Relaxed structures: NaAlO2

One point defect at a time was put into strained NaAlO2: O vacancy; Al vacancy; Na-on-Al antisite. The perfect cell has 28 atoms. Its lattice was held, and the atoms relaxed.

NaAlO2 (R-3m), under +1.2% of biaxial strain in the (0001) plane (on the ordered crystal's own axes), relaxed in PBE (GPAW):
{"group": "R-3m", "cell": {"a": 2.935, "c": 16.041}, "sites": [["Al", "3b", 0, 0, 0.5], ["Na", "3a", 0, 0, 0], ["O", "6c", 0, 0, 0.2296]]}

A neutral O vacancy in NaAlO2 (R-3m), under +1.2% of biaxial strain in the (0001) plane (on the ordered crystal's own axes), 28-atom cell, relaxed in PBE (GPAW):
{"group": "R3", "cell": {"a": 7.764, "c": 16.041}, "sites": [["Al", "3a", 0, 0, 0.6431], ["Al", "9b", 0.0476, 0.8098, 0.3093], ["Al", "9b", 0.1425, 0.428, 0.643], ["Na", "3a", 0, 0, 0.1426], ["Na", "9b", 0.0476, 0.8087, 0.8098], ["Na", "9b", 0.1416, 0.4291, 0.1431], ["O", "3a", 0, 0, 0.3726], ["O", "9b", 0.046, 0.809, 0.5799], ["O", "9b", 0.0477, 0.8101, 0.0389], ["O", "9b", 0.1423, 0.4284, 0.3723], ["O", "9b", 0.1437, 0.4296, 0.9131]]}

A neutral Al vacancy in NaAlO2 (R-3m), under +1.2% of biaxial strain in the (0001) plane (on the ordered crystal's own axes), 28-atom cell, spin-polarized, relaxed in PBE (GPAW):
{"group": "R-3", "cell": {"a": 7.764, "c": 16.041}, "sites": [["Al", "18f", 0.0455, 0.8074, 0.6666], ["Na", "3b", 0, 0, 0.5], ["Na", "18f", 0.0538, 0.821, 0.1599], ["O", "6c", 0, 0, 0.2698], ["O", "18f", 0.0482, 0.8107, 0.3974], ["O", "18f", 0.0555, 0.7889, 0.9351]]}

A neutral Na-on-Al antisite in NaAlO2 (R-3m), under +1.2% of biaxial strain in the (0001) plane (on the ordered crystal's own axes), 28-atom cell, spin-polarized, relaxed in PBE (GPAW):
{"group": "R-3", "cell": {"a": 7.764, "c": 16.041}, "sites": [["Al", "18f", 0.0443, 0.8082, 0.6668], ["Na", "3a", 0, 0, 0], ["Na", "3b", 0, 0, 0.5], ["Na", "18f", 0.0556, 0.8192, 0.1628], ["O", "6c", 0, 0, 0.2701], ["O", "18f", 0.0458, 0.8094, 0.397], ["O", "18f", 0.0557, 0.7862, 0.9336]]}
